Relaxed structures: Cu2HgSnTe4

In Cu2HgSnTe4, one Hg atom in 5 was replaced by Li or Tl. All runs used one cell of 40 atoms, in which the atoms and the lattice relaxed.

Cu2HgSnTe4 (I-42m), relaxed in PBEsol (our DFT code):
{"group": "I-42m", "cell": {"a": 6.198, "c": 12.291}, "sites": [["Cu", "4d", 0, 0.5, 0.25], ["Hg", "2a", 0, 0, 0], ["Sn", "2b", 0, 0, 0.5], ["Te", "8i", 0.2499, 0.2499, 0.644]]}

Cu2HgSnTe4 (I-42m), relaxed in BEEF-vdW (VASP):
{"group": "I-42m", "cell": {"a": 6.4, "c": 12.6}, "sites": [["Cu", "4d", 0, 0.5, 0.25], ["Hg", "2a", 0, 0, 0], ["Sn", "2b", 0, 0, 0.5], ["Te", "8i", 0.2469, 0.2469, 0.6429]]}

Li substituting for Hg in Cu2HgSnTe4 (I-42m), 1 in 5, relaxed in r2SCAN (our DFT code):
{"group": "I-4", "cell": {"a": 13.937, "c": 12.341}, "sites": [["Cu", "2c", 0, 0.5, 0.25], ["Cu", "2d", 0, 0.5, 0.75], ["Cu", "8g", 0.0986, 0.8005, 0.2479], ["Cu", "8g", 0.1008, 0.8017, 0.7513], ["Hg", "8g", 0.0999, 0.3005, 0.4993], ["Li", "2a", 0, 0, 0], ["Sn", "2b", 0, 0, 0.5], ["Sn", "8g", 0.0992, 0.2972, 0.0027], ["Te", "8g", 0.048, 0.651, 0.8581], ["Te", "8g", 0.0489, 0.1465, 0.1381], ["Te", "8g", 0.0496, 0.1487, 0.6425], ["Te", "8g", 0.0521, 0.6499, 0.3574], ["Te", "8g", 0.2479, 0.251, 0.8579]]}

Li substituting for Hg in Cu2HgSnTe4 (I-42m), 1 in 5, relaxed in PBEsol (our DFT code):
{"group": "I-4", "cell": {"a": 13.8, "c": 12.248}, "sites": [["Cu", "2c", 0, 0.5, 0.25], ["Cu", "2d", 0, 0.5, 0.75], ["Cu", "8g", 0.0986, 0.8006, 0.248], ["Cu", "8g", 0.1008, 0.8016, 0.7512], ["Hg", "8g", 0.0997, 0.3004, 0.4993], ["Li", "2a", 0, 0, 0], ["Sn", "2b", 0, 0, 0.5], ["Sn", "8g", 0.0991, 0.297, 0.0028], ["Te", "8g", 0.0484, 0.1449, 0.1394], ["Te", "8g", 0.0491, 0.6507, 0.8568], ["Te", "8g", 0.0499, 0.1498, 0.6437], ["Te", "8g", 0.0513, 0.6502, 0.356], ["Te", "8g", 0.2489, 0.2505, 0.8566]]}

Li substituting for Hg in Cu2HgSnTe4 (I-42m), 1 in 5, relaxed in BEEF-vdW (VASP):
{"group": "I-4", "cell": {"a": 14.24, "c": 12.543}, "sites": [["Cu", "2c", 0, 0.5, 0.25], ["Cu", "2d", 0, 0.5, 0.75], ["Cu", "8g", 0.0977, 0.8011, 0.2467], ["Cu", "8g", 0.1009, 0.8027, 0.7525], ["Hg", "8g", 0.0993, 0.3005, 0.4991], ["Li", "2a", 0, 0, 0], ["Sn", "2b", 0, 0, 0.5], ["Sn", "8g", 0.0996, 0.2969, 0.0023], ["Te", "8g", 0.0473, 0.6513, 0.858], ["Te", "8g", 0.0485, 0.1454, 0.1359], ["Te", "8g", 0.0493, 0.1479, 0.6429], ["Te", "8g", 0.0535, 0.6498, 0.3566], ["Te", "8g", 0.2477, 0.2513, 0.8572]]}

Li substituting for Hg in Cu2HgSnTe4 (I-42m), 1 in 5, relaxed in r2SCAN+D3(BJ) (our DFT code):
{"group": "I-4", "cell": {"a": 13.839, "c": 12.267}, "sites": [["Cu", "2c", 0, 0.5, 0.25], ["Cu", "2d", 0, 0.5, 0.75], ["Cu", "8g", 0.0985, 0.8007, 0.2477], ["Cu", "8g", 0.1006, 0.8018, 0.7515], ["Hg", "8g", 0.0998, 0.3006, 0.4992], ["Li", "2a", 0, 0, 0], ["Sn", "2b", 0, 0, 0.5], ["Sn", "8g", 0.0993, 0.2969, 0.0028], ["Te", "8g", 0.048, 0.651, 0.858], ["Te", "8g", 0.0485, 0.1454, 0.1375], ["Te", "8g", 0.0497, 0.149, 0.6426], ["Te", "8g", 0.0521, 0.65, 0.3571], ["Te", "8g", 0.2483, 0.251, 0.8575]]}

Tl substituting for Hg in Cu2HgSnTe4 (I-42m), 1 in 5, relaxed in r2SCAN (our DFT code) (doubtful: the k-mesh, or the interpolation on it, may be too coarse):
{"group": "I-4", "cell": {"a": 14.043, "c": 12.404}, "sites": [["Cu", "2c", 0, 0.5, 0.25], ["Cu", "2d", 0, 0.5, 0.75], ["Cu", "8g", 0.0995, 0.7988, 0.7489], ["Cu", "8g", 0.101, 0.7996, 0.2516], ["Hg", "8g", 0.1004, 0.2997, 0.5001], ["Sn", "2b", 0, 0, 0.5], ["Sn", "8g", 0.1003, 0.3025, 0.9988], ["Te", "8g", 0.0492, 0.6501, 0.857], ["Te", "8g", 0.0495, 0.1485, 0.6422], ["Te", "8g", 0.0504, 0.6495, 0.3573], ["Te", "8g", 0.0522, 0.1567, 0.1479], ["Te", "8g", 0.2485, 0.2505, 0.8571], ["Tl", "2a", 0, 0, 0]]}

Tl substituting for Hg in Cu2HgSnTe4 (I-42m), 1 in 5, relaxed in PBEsol (our DFT code) (doubtful: the k-mesh, or the interpolation on it, may be too coarse):
{"group": "I-4", "cell": {"a": 13.91, "c": 12.296}, "sites": [["Cu", "2c", 0, 0.5, 0.25], ["Cu", "2d", 0, 0.5, 0.75], ["Cu", "8g", 0.0992, 0.799, 0.7493], ["Cu", "8g", 0.1011, 0.7997, 0.2514], ["Hg", "8g", 0.1003, 0.2997, 0.5], ["Sn", "2b", 0, 0, 0.5], ["Sn", "8g", 0.1006, 0.3026, 0.9984], ["Te", "8g", 0.0495, 0.6498, 0.3557], ["Te", "8g", 0.0499, 0.1496, 0.6436], ["Te", "8g", 0.0503, 0.6496, 0.8557], ["Te", "8g", 0.0517, 0.1556, 0.1487], ["Te", "8g", 0.2498, 0.7499, 0.6446], ["Tl", "2a", 0, 0, 0]]}

Tl substituting for Hg in Cu2HgSnTe4 (I-42m), 1 in 5, relaxed in BEEF-vdW (VASP) (doubtful: the k-mesh, or the interpolation on it, may be too coarse):
{"group": "I-4", "cell": {"a": 14.372, "c": 12.601}, "sites": [["Cu", "2c", 0, 0.5, 0.25], ["Cu", "2d", 0, 0.5, 0.75], ["Cu", "8g", 0.0993, 0.7985, 0.749], ["Cu", "8g", 0.1011, 0.7995, 0.2517], ["Hg", "8g", 0.1006, 0.2995, 0.5001], ["Sn", "2b", 0, 0, 0.5], ["Sn", "8g", 0.1004, 0.3025, 0.999], ["Te", "8g", 0.0483, 0.6502, 0.8569], ["Te", "8g", 0.0492, 0.1476, 0.6425], ["Te", "8g", 0.0511, 0.6492, 0.357], ["Te", "8g", 0.0525, 0.1577, 0.1484], ["Te", "8g", 0.2476, 0.2509, 0.8568], ["Tl", "2a", 0, 0, 0]]}

Tl substituting for Hg in Cu2HgSnTe4 (I-42m), 1 in 5, relaxed in r2SCAN+D3(BJ) (our DFT code) (doubtful: the k-mesh, or the interpolation on it, may be too coarse):
{"group": "I-4", "cell": {"a": 13.953, "c": 12.328}, "sites": [["Cu", "2c", 0, 0.5, 0.25], ["Cu", "2d", 0, 0.5, 0.75], ["Cu", "8g", 0.0994, 0.7989, 0.7491], ["Cu", "8g", 0.101, 0.7996, 0.2515], ["Hg", "8g", 0.1003, 0.2997, 0.5], ["Sn", "2b", 0, 0, 0.5], ["Sn", "8g", 0.1004, 0.3025, 0.9987], ["Te", "8g", 0.0494, 0.65, 0.8569], ["Te", "8g", 0.0495, 0.1487, 0.6423], ["Te", "8g", 0.0503, 0.6496, 0.357], ["Te", "8g", 0.052, 0.1564, 0.1477], ["Te", "8g", 0.2487, 0.2505, 0.8569], ["Tl", "2a", 0, 0, 0]]}

Tl substituting for Hg in Cu2HgSnTe4 (I-42m), 1 in 5, relaxed in HSE06 (VASP) (doubtful: the k-mesh, or the interpolation on it, may be too coarse):
{"group": "I-4", "cell": {"a": 14.047, "c": 12.337}, "sites": [["Cu", "2c", 0, 0.5, 0.25], ["Cu", "2d", 0, 0.5, 0.75], ["Cu", "8g", 0.0998, 0.7986, 0.7482], ["Cu", "8g", 0.1002, 0.7999, 0.2524], ["Hg", "8g", 0.1007, 0.2999, 0.5003], ["Sn", "2b", 0, 0, 0.5], ["Sn", "8g", 0.1006, 0.3024, 0.9984], ["Te", "8g", 0.0479, 0.6506, 0.8596], ["Te", "8g", 0.0488, 0.1472, 0.6392], ["Te", "8g", 0.0518, 0.6489, 0.3599], ["Te", "8g", 0.0526, 0.1569, 0.1444], ["Te", "8g", 0.2471, 0.2501, 0.8593], ["Tl", "2a", 0, 0, 0]]}
